Relaxed structures: PdTeSe

In PdTeSe, one Se atom in 12 (site 1 of 3) was replaced by P, S or Br. All runs used one cell of 36 atoms, in which the atoms and the lattice relaxed.

PdTeSe (P3m1), relaxed in PBE+D3(BJ) (VASP):
{"group": "P3m1", "cell": {"a": 3.915, "c": 14.612}, "sites": [["Pd", "1a", 0, 0, 0.0135], ["Pd", "1a", 0, 0, 0.3256], ["Pd", "1a", 0, 0, 0.6574], ["Se", "1b", "1/3", "2/3", 0.2406], ["Se", "1b", "1/3", "2/3", 0.5708], ["Se", "1c", "2/3", "1/3", 0.0991], ["Te", "1b", "1/3", "2/3", 0.9179], ["Te", "1c", "2/3", "1/3", 0.421], ["Te", "1c", "2/3", "1/3", 0.754]]}

P substituting for Se (site 1 of 3) in PdTeSe (P3m1), 1 in 12, relaxed in PBE+D3(BJ) (VASP):
{"group": "P3m1", "cell": {"a": 7.811, "c": 14.55}, "sites": [["P", "1a", 0, 0, 0.4218], ["Pd", "1b", "1/3", "2/3", 0.3444], ["Pd", "1b", "1/3", "2/3", 0.6702], ["Pd", "1b", "1/3", "2/3", 0.9872], ["Pd", "3d", 0.3269, 0.1634, 0.3458], ["Pd", "3d", 0.3326, 0.1663, 0.6738], ["Pd", "3d", 0.3336, 0.1668, 0.9868], ["Se", "1a", 0, 0, 0.7595], ["Se", "1c", "2/3", "1/3", 0.9001], ["Se", "3d", 0.0001, 0.5, 0.4314], ["Se", "3d", 0.0021, 0.501, 0.758], ["Se", "3d", 0.167, 0.334, 0.9005], ["Te", "1a", 0, 0, 0.0828], ["Te", "1c", "2/3", "1/3", 0.2459], ["Te", "1c", "2/3", "1/3", 0.5786], ["Te", "3d", 0.1636, 0.3273, 0.575], ["Te", "3d", 0.1661, 0.3321, 0.2484], ["Te", "3d", 0.5004, 0.0008, 0.0835]]}

S substituting for Se (site 1 of 3) in PdTeSe (P3m1), 1 in 12, relaxed in PBE+D3(BJ) (VASP):
{"group": "P3m1", "cell": {"a": 7.812, "c": 14.591}, "sites": [["Pd", "1b", "1/3", "2/3", 0.3424], ["Pd", "1b", "1/3", "2/3", 0.6726], ["Pd", "1b", "1/3", "2/3", 0.9874], ["Pd", "3d", 0.3268, 0.1634, 0.3449], ["Pd", "3d", 0.3328, 0.1664, 0.6736], ["Pd", "3d", 0.3338, 0.1669, 0.9864], ["S", "1a", 0, 0, 0.4244], ["Se", "1a", 0, 0, 0.7589], ["Se", "1c", "2/3", "1/3", 0.9005], ["Se", "3d", 0.0014, 0.5007, 0.7587], ["Se", "3d", 0.0014, 0.5007, 0.4303], ["Se", "3d", 0.1672, 0.3343, 0.9007], ["Te", "1a", 0, 0, 0.0821], ["Te", "1c", "2/3", "1/3", 0.2526], ["Te", "1c", "2/3", "1/3", 0.5786], ["Te", "3d", 0.1663, 0.3327, 0.577], ["Te", "3d", 0.1665, 0.3331, 0.2454], ["Te", "3d", 0.5004, 0.0008, 0.0832]]}

Br substituting for Se (site 1 of 3) in PdTeSe (P3m1), 1 in 12, relaxed in PBE+D3(BJ) (VASP):
{"group": "P3m1", "cell": {"a": 7.839, "c": 14.704}, "sites": [["Br", "1a", 0, 0, 0.4339], ["Pd", "1b", "1/3", "2/3", 0.3411], ["Pd", "1b", "1/3", "2/3", 0.6806], ["Pd", "1b", "1/3", "2/3", 0.9855], ["Pd", "3d", 0.3322, 0.1661, 0.9865], ["Pd", "3d", 0.3344, 0.1672, 0.6753], ["Pd", "3d", 0.3407, 0.1704, 0.3384], ["Se", "1a", 0, 0, 0.7591], ["Se", "1c", "2/3", "1/3", 0.9022], ["Se", "3d", 0.166, 0.332, 0.9015], ["Se", "3d", 0.5009, 0.0017, 0.4265], ["Se", "3d", 0.5015, 0.003, 0.7615], ["Te", "1a", 0, 0, 0.0828], ["Te", "1c", "2/3", "1/3", 0.2403], ["Te", "1c", "2/3", "1/3", 0.579], ["Te", "3d", 0.0001, 0.5, 0.081], ["Te", "3d", 0.1671, 0.3341, 0.2439], ["Te", "3d", 0.1706, 0.3411, 0.5838]]}
